Relaxed structures: Rb2CuCl4

Biaxial strain was applied to Rb2CuCl4 in the (001) plane. Positive strain is tensile. The atoms and the rest of the lattice relaxed, so that the only stress is the imposed one.

Rb2CuCl4 (Cmce), spin-polarized, relaxed in PBEsol (VASP):
{"group": "Cmce", "cell": {"a": 15.56, "b": 6.996, "c": 6.997}, "sites": [["Cl", "8d", 0.1505, 0, 0], ["Cl", "8f", 0, 0.231, 0.7691], ["Cu", "4a", 0, 0, 0], ["Rb", "8d", 0.1392, 0, 0.5]]}

Rb2CuCl4 (Cmce), -1% biaxial strain in the (001) plane, spin-polarized, relaxed in PBEsol (VASP):
{"group": "Cmce", "cell": {"a": 15.406, "b": 6.926, "c": 7.049}, "sites": [["Cl", "8d", 0.1514, 0, 0], ["Cl", "8f", 0, 0.232, 0.231], ["Cu", "4a", 0, 0, 0], ["Rb", "8d", 0.1394, 0, 0.5]]}

Rb2CuCl4 (Cmce), +1% biaxial strain in the (001) plane, spin-polarized, relaxed in PBEsol (VASP):
{"group": "Cmce", "cell": {"a": 15.717, "b": 7.066, "c": 6.953}, "sites": [["Cl", "8d", 0.1494, 0, 0], ["Cl", "8f", 0, 0.2298, 0.7692], ["Cu", "4a", 0, 0, 0], ["Rb", "8d", 0.1387, 0, 0.5]]}

Rb2CuCl4 (Cmce), +2% biaxial strain in the (001) plane, spin-polarized, relaxed in PBEsol (VASP):
{"group": "Cmce", "cell": {"a": 15.873, "b": 7.136, "c": 6.935}, "sites": [["Cl", "8d", 0.1482, 0, 0], ["Cl", "8f", 0, 0.2277, 0.7703], ["Cu", "4a", 0, 0, 0], ["Rb", "8d", 0.1378, 0, 0.5]]}

Rb2CuCl4 (Cmce), +2% biaxial strain in the (001) plane, other dimensions held, spin-polarized, relaxed in PBEsol (VASP):
{"group": "Cmce", "cell": {"a": 15.873, "b": 7.136, "c": 6.997}, "sites": [["Cl", "8d", 0.1479, 0, 0], ["Cl", "8f", 0, 0.2269, 0.7718], ["Cu", "4a", 0, 0, 0], ["Rb", "8d", 0.1373, 0, 0.5]]}
